Relaxed structures: CoAuCu4Sn6

In CoAuCu4Sn6, every Cu atom was replaced by Pd or Ag. Each began in the structure of CoAuCu4Sn6, and the atoms and the lattice relaxed within its symmetry.

CoAuPd4Sn6 (P-3m1), relaxed in PBEsol (GPAW):
{"group": "P-3m1", "cell": {"a": 4.033, "c": 16.658}, "sites": [["Au", "1a", 0, 0, 0], ["Co", "1b", 0, 0, 0.5], ["Pd", "2c", 0, 0, 0.1754], ["Pd", "2c", 0, 0, 0.3431], ["Sn", "2d", "1/3", "2/3", 0.0917], ["Sn", "2d", "1/3", "2/3", 0.43], ["Sn", "2d", "1/3", "2/3", 0.7405]]}

CoAuAg4Sn6 (P-3m1), relaxed in PBEsol (GPAW):
{"group": "P-3m1", "cell": {"a": 4.205, "c": 16.644}, "sites": [["Ag", "2c", 0, 0, 0.1725], ["Ag", "2c", 0, 0, 0.3433], ["Au", "1a", 0, 0, 0], ["Co", "1b", 0, 0, 0.5], ["Sn", "2d", "1/3", "2/3", 0.0842], ["Sn", "2d", "1/3", "2/3", 0.4389], ["Sn", "2d", "1/3", "2/3", 0.7421]]}

CoAuAg4Sn6 (P-3m1), held on the lattice of CoAuCu4Sn6, relaxed in r2SCAN (VASP):
{"group": "P-3m1", "cell": {"a": 4.115, "c": 15.466}, "sites": [["Ag", "2c", 0, 0, 0.1722], ["Ag", "2c", 0, 0, 0.3416], ["Au", "1a", 0, 0, 0], ["Co", "1b", 0, 0, 0.5], ["Sn", "2d", "1/3", "2/3", 0.0851], ["Sn", "2d", "1/3", "2/3", 0.4365], ["Sn", "2d", "1/3", "2/3", 0.7428]]}

CoAuAg4Sn6 (P-3m1), held on the lattice of CoAuCu4Sn6, relaxed in PBEsol (GPAW):
{"group": "P-3m1", "cell": {"a": 4.084, "c": 15.404}, "sites": [["Ag", "2c", 0, 0, 0.1724], ["Ag", "2c", 0, 0, 0.3416], ["Au", "1a", 0, 0, 0], ["Co", "1b", 0, 0, 0.5], ["Sn", "2d", "1/3", "2/3", 0.0859], ["Sn", "2d", "1/3", "2/3", 0.4356], ["Sn", "2d", "1/3", "2/3", 0.7425]]}
